Relaxed structures: NaBiO2

In NaBiO2, every Na atom was replaced by Li, K, Rb or Ag. Each began in the structure of NaBiO2, and the atoms and the lattice relaxed within its symmetry.

NaBiO2 (R-3m), unstable to distortion according to a learned potential, relaxed in r2SCAN:
{"group": "R-3m", "cell": {"a": 3.512, "c": 16.881}, "sites": [["Bi", "3a", 0, 0, 0], ["Na", "3b", 0, 0, 0.5], ["O", "6c", 0, 0, 0.2556]]}

NaBiO2 (R-3m), unstable to distortion according to a learned potential, relaxed in PBEsol:
{"group": "R-3m", "cell": {"a": 3.5, "c": 16.966}, "sites": [["Bi", "3a", 0, 0, 0], ["Na", "3b", 0, 0, 0.5], ["O", "6c", 0, 0, 0.2557]]}

LiBiO2 (R-3m), unstable to distortion according to a learned potential, relaxed in r2SCAN:
{"group": "R-3m", "cell": {"a": 3.447, "c": 15.669}, "sites": [["Bi", "3a", 0, 0, 0], ["Li", "3b", 0, 0, 0.5], ["O", "6c", 0, 0, 0.2474]]}

KBiO2 (R-3m), unstable to distortion according to a learned potential, relaxed in r2SCAN:
{"group": "R-3m", "cell": {"a": 3.592, "c": 18.706}, "sites": [["Bi", "3a", 0, 0, 0], ["K", "3b", 0, 0, 0.5], ["O", "6c", 0, 0, 0.2655]]}

RbBiO2 (R-3m), unstable to distortion according to a learned potential, relaxed in r2SCAN:
{"group": "R-3m", "cell": {"a": 3.625, "c": 19.591}, "sites": [["Bi", "3a", 0, 0, 0], ["O", "6c", 0, 0, 0.2694], ["Rb", "3b", 0, 0, 0.5]]}

AgBiO2 (R-3m), unstable to distortion according to a learned potential, relaxed in r2SCAN:
{"group": "R-3m", "cell": {"a": 3.577, "c": 16.641}, "sites": [["Ag", "3b", 0, 0, 0.5], ["Bi", "3a", 0, 0, 0], ["O", "6c", 0, 0, 0.2586]]}

AgBiO2 (R-3m), held on the lattice of NaBiO2, relaxed in r2SCAN:
{"group": "R-3m", "cell": {"a": 3.513, "c": 16.88}, "sites": [["Ag", "3b", 0, 0, 0.5], ["Bi", "3a", 0, 0, 0], ["O", "6c", 0, 0, 0.258]]}

AgBiO2 (R-3m), held on the lattice of NaBiO2, relaxed in PBEsol:
{"group": "R-3m", "cell": {"a": 3.5, "c": 16.966}, "sites": [["Ag", "3b", 0, 0, 0.5], ["Bi", "3a", 0, 0, 0], ["O", "6c", 0, 0, 0.2571]]}
